Tetragonal ZrNb2Mn3 from first principles

This crystal was modelled from TaNb2Mn3 (P4/mmm) by rearranging the Nb and Ta atoms into a pattern of space group I4/mmm, then replacing Ta by Zr.

We optimised the atoms and lattice with plane-wave r2SCAN in VASP, keeping the symmetry. For comparison we relaxed it with PBEsol (VASP) and the machine-learned potential MACE-MPA-0.

Computing times, on virtual CPUs of a shared AMD EPYC server
Method | k-points | One run
r2SCAN (VASP) | 8×8×8 | 44 min on 16 CPUs
PBEsol (VASP) | 8×8×8 | 6.5 min on 16 CPUs
MACE-MPA-0 | n/a | under 1 s on 1 CPU
One run is the wall time to compute the 12-atom cell from scratch, at fixed geometry with those k-points, plus any analysis of its bands, orbitals and charges, which differs between methods.

r2SCAN tends to overstate a metal's moments. The formation energy's elemental references include antiferromagnetic fcc Mn. The spins were started parallel, and another order may lie lower.

The crystal is tetragonal (I4/mmm). Its primitive cell in extended XYZ format, in Å:
12
Lattice="-3.0879 3.0879 0 -3.0879 -3.0879 0 3.0879 0 9.2748" pbc="T T T"
Mn -1.544 -1.544 4.585
Mn -1.544 1.544 4.585
Mn -1.544 -1.544 1.598
Mn -1.544 1.544 1.598
Mn -1.544 -1.544 7.729
Mn -1.544 1.544 7.729
Nb 0 0 3.092
Nb -3.088 0 3.092
Nb 0 0 6.174
Nb 0 0 0.009
Zr -3.088 0 6.175
Zr -3.088 0 0.008

Formation energy (eV/atom): r2SCAN gives 0.054, PBEsol gives −0.129, MACE-MPA-0 gives −0.123
Spin moment per atom (μB): r2SCAN gives 0.05, PBEsol gives 0.02
Volume per atom (Å³): r2SCAN gives 14.74, PBEsol gives 14.34, MACE-MPA-0 gives 15.03
Bulk modulus (GPa): MACE-MPA-0 gives 189

It has no band gap in r2SCAN, and the states at the Fermi level are mainly Mn d.

At 0 K, MACE-MPA-0 finds no imaginary vibration in a supercell of 48 atoms. In r2SCAN it is unstable against its elements.